Relaxed structures: Pr2CuO4

In Pr2CuO4, every Pr atom was replaced by Y, La or Sm. Each began in the structure of Pr2CuO4, and the atoms and the lattice relaxed within its symmetry.

Sm2CuO4 (I4/mmm), held on the lattice of Pr2CuO4, spin-polarized, relaxed in PBEsol (VASP):
{"group": "I4/mmm", "cell": {"a": 3.91, "c": 11.71}, "sites": [["Cu", "2a", 0, 0, 0], ["O", "4c", 0, 0.5, 0], ["O", "4d", 0, 0.5, 0.25], ["Sm", "4e", 0, 0, 0.3528]]}
